Relaxed structures: Ag2HgGeS4

In Ag2HgGeS4, every Ag atom was replaced by Na or Au. Each began in the structure of Ag2HgGeS4, and the atoms and the lattice relaxed within its symmetry.

Ag2HgGeS4 (I-42m), relaxed in PBEsol (GPAW):
{"group": "I-42m", "cell": {"a": 5.615, "c": 11.441}, "sites": [["Ag", "4d", 0, 0.5, 0.25], ["Ge", "2b", 0, 0, 0.5], ["Hg", "2a", 0, 0, 0], ["S", "8i", 0.2255, 0.2255, 0.6197]]}

Ag2HgGeS4 (I-42m), relaxed in optPBE-vdW (VASP):
{"group": "I-42m", "cell": {"a": 5.734, "c": 11.768}, "sites": [["Ag", "4d", 0, 0.5, 0.25], ["Ge", "2b", 0, 0, 0.5], ["Hg", "2a", 0, 0, 0], ["S", "8i", 0.2225, 0.2225, 0.6176]]}

Ag2HgGeS4 (I-42m), relaxed in SCAN (VASP):
{"group": "I-42m", "cell": {"a": 5.613, "c": 11.622}, "sites": [["Ag", "4d", 0, 0.5, 0.25], ["Ge", "2b", 0, 0, 0.5], ["Hg", "2a", 0, 0, 0], ["S", "8i", 0.2238, 0.2238, 0.6172]]}

Ag2HgGeS4 (I-42m), relaxed in r2SCANh (VASP):
{"group": "I-42m", "cell": {"a": 5.61, "c": 11.722}, "sites": [["Ag", "4d", 0, 0.5, 0.25], ["Ge", "2b", 0, 0, 0.5], ["Hg", "2a", 0, 0, 0], ["S", "8i", 0.2229, 0.2229, 0.6156]]}

Ag2HgGeS4 (I-42m), relaxed in vdW-DF (SIESTA):
{"group": "I-42m", "cell": {"a": 5.776, "c": 12.115}, "sites": [["Ag", "4d", 0, 0.5, 0.25], ["Ge", "2b", 0, 0, 0.5], ["Hg", "2a", 0, 0, 0], ["S", "8i", 0.2255, 0.2255, 0.6171]]}

Na2HgGeS4 (I-42m), relaxed in PBEsol (GPAW):
{"group": "I-42m", "cell": {"a": 5.562, "c": 12.915}, "sites": [["Ge", "2b", 0, 0, 0.5], ["Hg", "2a", 0, 0, 0], ["Na", "4d", 0, 0.5, 0.25], ["S", "8i", 0.2234, 0.2234, 0.6064]]}

Na2HgGeS4 (I-42m), relaxed in optPBE-vdW (VASP):
{"group": "I-42m", "cell": {"a": 5.69, "c": 12.839}, "sites": [["Ge", "2b", 0, 0, 0.5], ["Hg", "2a", 0, 0, 0], ["Na", "4d", 0, 0.5, 0.25], ["S", "8i", 0.2202, 0.2202, 0.6084]]}

Na2HgGeS4 (I-42m), relaxed in HSE06 (VASP):
{"group": "I-42m", "cell": {"a": 5.603, "c": 12.883}, "sites": [["Ge", "2b", 0, 0, 0.5], ["Hg", "2a", 0, 0, 0], ["Na", "4d", 0, 0.5, 0.25], ["S", "8i", 0.2213, 0.2213, 0.6055]]}

Na2HgGeS4 (I-42m), relaxed in vdW-DF (SIESTA):
{"group": "I-42m", "cell": {"a": 5.757, "c": 12.921}, "sites": [["Ge", "2b", 0, 0, 0.5], ["Hg", "2a", 0, 0, 0], ["Na", "4d", 0, 0.5, 0.25], ["S", "8i", 0.2228, 0.2228, 0.6097]]}

Au2HgGeS4 (I-42m), unstable to distortion according to a learned potential, relaxed in r2SCAN (VASP):
{"group": "I-42m", "cell": {"a": 5.695, "c": 11.239}, "sites": [["Au", "4d", 0, 0.5, 0.25], ["Ge", "2b", 0, 0, 0.5], ["Hg", "2a", 0, 0, 0], ["S", "8i", 0.224, 0.224, 0.6208]]}

Au2HgGeS4 (I-42m), unstable to distortion according to a learned potential, relaxed in PBEsol (GPAW):
{"group": "I-42m", "cell": {"a": 5.676, "c": 11.174}, "sites": [["Au", "4d", 0, 0.5, 0.25], ["Ge", "2b", 0, 0, 0.5], ["Hg", "2a", 0, 0, 0], ["S", "8i", 0.2267, 0.2267, 0.6222]]}

Au2HgGeS4 (I-42m), unstable to distortion according to a learned potential, relaxed in optPBE-vdW (VASP):
{"group": "I-42m", "cell": {"a": 5.8, "c": 11.394}, "sites": [["Au", "4d", 0, 0.5, 0.25], ["Ge", "2b", 0, 0, 0.5], ["Hg", "2a", 0, 0, 0], ["S", "8i", 0.2239, 0.2239, 0.6215]]}

Au2HgGeS4 (I-42m), unstable to distortion according to a learned potential, relaxed in SCAN (VASP):
{"group": "I-42m", "cell": {"a": 5.686, "c": 11.075}, "sites": [["Au", "4d", 0, 0.5, 0.25], ["Ge", "2b", 0, 0, 0.5], ["Hg", "2a", 0, 0, 0], ["S", "8i", 0.2254, 0.2254, 0.623]]}

Au2HgGeS4 (I-42m), unstable to distortion according to a learned potential, relaxed in HSE06 (VASP):
{"group": "I-42m", "cell": {"a": 5.656, "c": 11.385}, "sites": [["Au", "4d", 0, 0.5, 0.25], ["Ge", "2b", 0, 0, 0.5], ["Hg", "2a", 0, 0, 0], ["S", "8i", 0.2239, 0.2239, 0.6185]]}

Au2HgGeS4 (I-42m), unstable to distortion according to a learned potential, relaxed in vdW-DF (SIESTA):
{"group": "I-42m", "cell": {"a": 5.787, "c": 11.983}, "sites": [["Au", "4d", 0, 0.5, 0.25], ["Ge", "2b", 0, 0, 0.5], ["Hg", "2a", 0, 0, 0], ["S", "8i", 0.2278, 0.2278, 0.6197]]}

Au2HgGeS4 (I-42m), held on the lattice of Ag2HgGeS4, relaxed in r2SCAN (VASP):
{"group": "I-42m", "cell": {"a": 5.633, "c": 11.668}, "sites": [["Au", "4d", 0, 0.5, 0.25], ["Ge", "2b", 0, 0, 0.5], ["Hg", "2a", 0, 0, 0], ["S", "8i", 0.2242, 0.2242, 0.6198]]}

Au2HgGeS4 (I-42m), held on the lattice of Ag2HgGeS4, relaxed in PBEsol (GPAW):
{"group": "I-42m", "cell": {"a": 5.615, "c": 11.441}, "sites": [["Au", "4d", 0, 0.5, 0.25], ["Ge", "2b", 0, 0, 0.5], ["Hg", "2a", 0, 0, 0], ["S", "8i", 0.227, 0.227, 0.6217]]}

Au2HgGeS4 (I-42m), held on the lattice of Ag2HgGeS4, relaxed in optPBE-vdW (VASP):
{"group": "I-42m", "cell": {"a": 5.734, "c": 11.768}, "sites": [["Au", "4d", 0, 0.5, 0.25], ["Ge", "2b", 0, 0, 0.5], ["Hg", "2a", 0, 0, 0], ["S", "8i", 0.2243, 0.2243, 0.6206]]}

Au2HgGeS4 (I-42m), held on the lattice of Ag2HgGeS4, relaxed in HSE06 (VASP):
{"group": "I-42m", "cell": {"a": 5.621, "c": 11.804}, "sites": [["Au", "4d", 0, 0.5, 0.25], ["Ge", "2b", 0, 0, 0.5], ["Hg", "2a", 0, 0, 0], ["S", "8i", 0.2239, 0.2239, 0.6173]]}

Au2HgGeS4 (I-42m), held on the lattice of Ag2HgGeS4, relaxed in vdW-DF (SIESTA):
{"group": "I-42m", "cell": {"a": 5.776, "c": 12.114}, "sites": [["Au", "4d", 0, 0.5, 0.25], ["Ge", "2b", 0, 0, 0.5], ["Hg", "2a", 0, 0, 0], ["S", "8i", 0.2279, 0.2279, 0.6194]]}
